Relaxed structures: NaNbO3

In NaNbO3, a fraction x of the Na atoms was replaced by Li. Every composition used one cell of 10 atoms with 2 of these sites, and the atoms and the lattice relaxed.

LiNbO3 (R3m), relaxed in PBEsol (VASP):
{"group": "R3m", "cell": {"a": 5.507, "c": 7.016}, "sites": [["Li", "3a", 0, 0, 0.9134], ["Nb", "3a", 0, 0, 0.5166], ["O", "9b", 0.1731, 0.3463, 0.3922]]}
